Trigonal VCo2N3 from first principles

VCo2N3 was modelled from VCr2N3 (P-3m1; itself made from CrN by substitution) by replacing Cr by Co.

PBEsol: plane-wave DFT (VASP), gave the structure
PET-OMat-S: machine-learned potential, relaxed for itself
PBE: plane-wave DFT (GPAW), at the PBEsol geometry

Computing times, on virtual CPUs of a shared server
Method | k-points | One run
PBEsol (VASP) | 14×14×5 | not given
PBE (GPAW) | 14×14×5 | 3.8 min on 2 CPUs
PET-OMat-S | n/a | under 1 s on 1 CPU
One run is the wall time to compute the 6-atom cell from scratch, at fixed geometry with those k-points, plus any analysis of its bands, orbitals and charges, which differs between methods.

A machine-learned potential finds that this structure, once disturbed, distorts and gains at least 19 meV per atom. The density of states is a broadened average over interpolated bands, and can be 20% or more from the value at the Fermi level itself. The spins were started parallel, and another order may lie lower.

The crystal is trigonal, P-3m1 (No. 164), with a = 2.880 Å, c = 6.653 Å. Its sites are N 2d (1/3, 2/3, 0.171), 1b (0, 0, 1/2); V 1a (0, 0, 0); Co 2d (2/3, 1/3, 0.330).

At 0 K, PET-OMat-S finds it unstable, with imaginary vibration at the zone centre (down to 226i cm⁻¹).

Formation energy (eV/atom): PBEsol gives −0.221, PET-OMat-S gives −0.112
Spin moment per atom (μB): PBEsol gives 0.13, PBE gives 0.16
Volume per atom (Å³): PBEsol gives 7.96, PET-OMat-S gives 8.30
Bulk modulus (GPa): PET-OMat-S gives 267
Density of states at E_F (states/eV per atom): PBEsol gives 0.81, PBE gives 0.73

It has no band gap in PBEsol, and the states at the Fermi level are mainly Co d and V d. In GPAW, PBEsol gives a formation energy of −0.150 eV/atom.